Relaxed structures: Ta2CrN3

In Ta2CrN3 at 4 GPa, every Cr atom was replaced by Al or Ti. Each began in the structure of Ta2CrN3, and the atoms and the lattice relaxed at 4 GPa within its symmetry.

Ta2AlN3 (P-6m2), at 4 GPa, relaxed in LDA (Quantum ESPRESSO):
{"group": "P-6m2", "cell": {"a": 2.874, "c": 8.212}, "sites": [["Al", "1f", "2/3", "1/3", 0.5], ["N", "1c", "1/3", "2/3", 0], ["N", "2h", "1/3", "2/3", 0.3464], ["Ta", "2i", "2/3", "1/3", 0.1733]]}

Ta2TiN3 (P-6m2), at 4 GPa, relaxed in LDA (Quantum ESPRESSO):
{"group": "P-6m2", "cell": {"a": 2.881, "c": 8.321}, "sites": [["N", "1c", "1/3", "2/3", 0], ["N", "2h", "1/3", "2/3", 0.3374], ["Ta", "2i", "2/3", "1/3", 0.1714], ["Ti", "1f", "2/3", "1/3", 0.5]]}
